Relaxed structures: LaC8

Films of LaC8 were cut with (10-10) or (10-11) faces. Each has the bulk's composition, and bare surfaces. The in-plane lattice was held at the bulk's, and all atoms relaxed.

LaC8 (P6/mmm), relaxed in r2SCAN+SOC (our DFT code):
{"group": "P6/mmm", "cell": {"a": 4.983, "c": 4.731}, "sites": [["C", "2d", "1/3", "2/3", 0.5], ["C", "6m", 0.1676, 0.3351, 0.5], ["La", "1a", 0, 0, 0]]}

The (10-10) surface of LaC8 (P6/mmm), 8.6 Å film, relaxed in r2SCAN (our DFT code):
18
Lattice="4.732 0 0 0 4.983 0 0 0 20.2054" pbc="T T F"
La 0 2.491 6.008
C 2.366 0 6.489
C 2.366 2.491 6.531
C 2.366 1.225 7.243
C 2.366 3.758 7.243
C 2.366 1.238 8.684
C 2.366 3.745 8.684
C 2.366 0 9.399
C 2.366 2.491 9.386
C 2.366 0 10.82
C 2.366 2.491 10.806
C 2.366 1.253 11.521
C 2.366 3.73 11.521
C 2.366 1.267 12.962
C 2.366 3.716 12.962
C 2.366 0 13.674
C 2.366 2.491 13.717
La 0 0 14.198

The (10-10) surface of LaC8 (P6/mmm), 8.6 Å film, relaxed in PBEsol (VASP):
18
Lattice="4.6642 0 0 0 4.9869 0 0 0 20.2054" pbc="T T F"
La 0 2.493 5.989
C 2.332 0 6.483
C 2.332 2.493 6.531
C 2.332 1.225 7.236
C 2.332 3.762 7.236
C 2.332 1.239 8.682
C 2.332 3.748 8.682
C 2.332 0 9.397
C 2.332 2.493 9.383
C 2.332 0 10.823
C 2.332 2.493 10.808
C 2.332 1.254 11.523
C 2.332 3.733 11.523
C 2.332 1.268 12.969
C 2.332 3.719 12.969
C 2.332 0 13.675
C 2.332 2.493 13.722
La 0 0 14.217

The (10-10) surface of LaC8 (P6/mmm), 8.6 Å film, relaxed in r2SCAN+SOC (our DFT code):
18
Lattice="4.7315 0 0 0 4.9831 0 0 0 20.2054" pbc="T T F"
La 0 2.492 6.007
C 2.366 0 6.489
C 2.366 2.492 6.531
C 2.366 1.225 7.243
C 2.366 3.758 7.243
C 2.366 1.238 8.684
C 2.366 3.745 8.684
C 2.366 0 9.399
C 2.366 2.492 9.386
C 2.366 0 10.82
C 2.366 2.492 10.806
C 2.366 1.253 11.521
C 2.366 3.73 11.521
C 2.366 1.267 12.962
C 2.366 3.716 12.962
C 2.366 0 13.674
C 2.366 2.492 13.717
La 0 0 14.198

The (10-11) surface of LaC8 (P6/mmm), 9.5 Å film, relaxed in r2SCAN (our DFT code):
27
Lattice="4.983 0 0 -2.4915 6.4042 0 0 0 21.4449" pbc="T T F"
La 0 3.748 6.999
C 1.254 1.753 7.183
C 3.729 1.753 7.183
C 0 1.116 7.494
C 2.491 1.128 7.495
C 0 6.253 8.184
C 2.491 6.278 8.249
C -1.255 5.697 8.653
C 1.255 5.697 8.653
C -1.252 4.639 9.64
C 1.252 4.639 9.64
C 0 4.149 10.163
C 2.491 4.191 10.195
La 2.491 0.504 10.722
C 0 3.221 11.25
C 2.491 3.262 11.282
C 1.24 2.773 11.805
C 3.743 2.773 11.805
C 1.236 1.714 12.792
C 3.747 1.714 12.792
C 0 1.133 13.196
C 2.491 1.158 13.261
C 0 6.284 13.95
C 2.491 6.296 13.951
C -1.237 5.659 14.262
C 1.237 5.659 14.262
La 2.491 3.664 14.446

The (10-11) surface of LaC8 (P6/mmm), 9.5 Å film, relaxed in PBEsol (VASP):
27
Lattice="4.9869 0 0 -2.4934 6.3566 0 0 0 21.4449" pbc="T T F"
La 0 3.793 7.017
C 1.257 1.825 7.253
C 3.73 1.825 7.253
C 0 1.186 7.549
C 2.493 1.19 7.546
C 0 6.248 8.201
C 2.493 6.282 8.276
C -1.256 5.686 8.665
C 1.256 5.686 8.665
C -1.252 4.614 9.637
C 1.252 4.614 9.637
C 0 4.12 10.161
C 2.493 4.165 10.196
La 2.493 0.5 10.722
C 0 3.191 11.248
C 2.493 3.236 11.283
C 1.241 2.743 11.808
C 3.745 2.743 11.808
C 1.238 1.671 12.78
C 3.749 1.671 12.78
C 0 1.075 13.169
C 2.493 1.108 13.244
C 0 6.166 13.899
C 2.493 6.171 13.896
C -1.236 5.532 14.192
C 1.236 5.532 14.192
La 2.493 3.563 14.428

The (10-11) surface of LaC8 (P6/mmm), 9.5 Å film, relaxed in r2SCAN+SOC (our DFT code):
27
Lattice="4.9831 0 0 -2.4915 6.4038 0 0 0 21.4449" pbc="T T F"
La 0 3.749 7
C 1.254 1.752 7.182
C 3.729 1.752 7.182
C 0 1.115 7.493
C 2.492 1.128 7.494
C 0 6.253 8.184
C 2.492 6.277 8.248
C -1.255 5.697 8.653
C 1.255 5.697 8.653
C -1.252 4.638 9.64
C 1.252 4.638 9.64
C 0 4.149 10.163
C 2.492 4.191 10.195
La 2.492 0.504 10.722
C 0 3.22 11.25
C 2.492 3.262 11.281
C 1.24 2.773 11.805
C 3.743 2.773 11.805
C 1.236 1.714 12.792
C 3.747 1.714 12.792
C 0 1.134 13.197
C 2.492 1.158 13.261
C 0 6.283 13.951
C 2.492 6.296 13.952
C -1.237 5.659 14.263
C 1.237 5.659 14.263
La 2.492 3.662 14.445
